Crystal record: Cr7Ga3 (C2/m)

Cr7Ga3 was modelled from Fe7Ga3 (C2/m) by replacing Fe by Cr.

The DFT code relaxed the cell in r2SCAN, with the DFT code's soft PAW datasets, plane waves to 500 eV, Gaussian smearing of 0.1 eV. A copy was also relaxed with the machine-learned potential MACE-MPA-0.

Computing times, on virtual CPUs of a shared AMD EPYC server
Method | k-points | One run
r2SCAN | 9×9×6 | 2.2 min on 2 CPUs
MACE-MPA-0 | n/a | under 1 s on 1 CPU
PBEsol+DMFT (w2dynamics) | 8×8×8 | not given
One run is the wall time to compute the 10-atom cell from scratch, at fixed geometry with those k-points, plus any analysis of its bands, orbitals and charges, which differs between methods. DMFT's k-points and times are for primitive cells, which can have fewer atoms, and one run covers its bands and all the iterations of its loop.

r2SCAN tends to overstate a metal's moments. Bulk Cr7Ga3 was computed with parallel spins. At its relaxed geometry under PBEsol, one antiparallel start ends about 45 meV per magnetic atom higher, and no other order was tried. That test may not hold for r2SCAN, which finds much larger moments.

data_Cr7Ga3
_symmetry_space_group_name_H-M 'C2/m'
_symmetry_Int_Tables_number 12
_cell_length_a 13.191
_cell_length_b 4.231
_cell_length_c 5.26
_cell_angle_alpha 90
_cell_angle_beta 106.39
_cell_angle_gamma 90
loop_
_atom_site_label
_atom_site_fract_x
_atom_site_fract_y
_atom_site_fract_z
Cr1 0 0 0
Cr2 0.1996 0 0.6353
Cr3 0.406 0 0.1165
Cr4 0.3896 0 0.6089
Ga1 0 0 0.5
Ga2 0.2049 0 0.1455

At 0 K, PBEsol in a DFT program finds no imaginary vibration at the zone centre.

Property | Method and value
Formation energy (eV/atom) | MACE-MPA-0 gives 0.109
Volume per atom (Å³) | MACE-MPA-0 gives 13.00
Bulk modulus (GPa) | MACE-MPA-0 gives 125

r2SCAN+rVV10 in a DFT program has no result, as it relaxes the crystal to another structure. The hybrid HSE12 in a DFT program has no result, as it relaxes the parent to another structure. Dynamical mean-field theory (PBEsol+DMFT in w2dynamics; U = 4.5 eV and J = 0.7 eV on Cr d) describes the paramagnet at 600 K. Such results depend on U and J. The paramagnet is a metal whose carriers scatter off the localised d electrons of Cr, so no mass enhancement is given. It has unscreened d moments of up to 2.2 μB.